Ga3AsBi2 (Cmc21)

Ga3AsBi2 was derived from Ga3AsSb2 (Cmc21; itself made from GaSb by substitution) by replacing Sb by Bi.

How was it computed?
The geometry is from r2SCAN (our DFT code, 500 eV cutoff) under symmetry constraints. Values from PBEsol (our DFT code) follow a separate relaxation.

Computing times, on virtual CPUs of a shared AMD EPYC server
Method | k-points | One run
r2SCAN (our DFT code) | 8×5×8 | 3.4 min on 2 CPUs
PBEsol (our DFT code) | 8×5×8 | 2.7 min on 2 CPUs
TASK (VASP) | 8×5×8 | not given
HSE06 (our DFT code) | 8×5×8 | 2.8 min on 16 CPUs
One run is the wall time to compute the 12-atom cell from scratch, at fixed geometry with those k-points, plus any analysis of its bands, orbitals and charges, which differs between methods.

For the thermal conductivity, force constants were fitted to randomly displaced supercells, with k-meshes of their own, for the phonons' Boltzmann equation with three-phonon, four-phonon and isotope scattering. The crystal is perfect, ordered and at its 0 K volume, and conduction and scattering by electrons are left out. With r2SCAN or PBEsol, half of about 90 measured crystals came within a fifth and nine in ten within a factor of 2, not counting the softest and most anharmonic, for which no value is given. Where a gap was too narrow for Born charges, long-range dipole forces are left out, which in tests changed a value by up to about 10%. A random alloy can conduct several times less than an ordered one, and tens of times less if its masses differ widely. A learned potential lacks long-range dipole forces, and is typically 10 to 25% from DFT.

Where are the atoms?
The crystal is orthorhombic, Cmc21 (No. 36), with a = 4.309 Å, b = 22.426 Å, c = 7.113 Å. Its sites are Ga 4a (0, 0.4382, 0.012), 4a (0, 0.1114, 0.972), 4a (0, 0.2141, 0.514); As 4a (0, 0.1102, 0.623); Bi 4a (0, 0.5553, 0.124), 4a (0, 0.2227, 0.130).

What is known of its stability?
At 0 K, r2SCAN finds no imaginary vibration at the zone centre.

What does the calculation predict?
Formation energy (eV/atom): r2SCAN gives −0.117, PBEsol gives −0.024
Volume per atom (Å³): r2SCAN gives 28.64, PBEsol gives 28.37
Mean lattice thermal conductivity at 300 K (W/(m K)): r2SCAN gives 8.8, PBEsol gives 5.6
Bulk modulus (GPa): PBEsol gives 49

It has no band gap in r2SCAN, and the states at the Fermi level are mainly Bi p and Ga p. It has none in HSE06 either.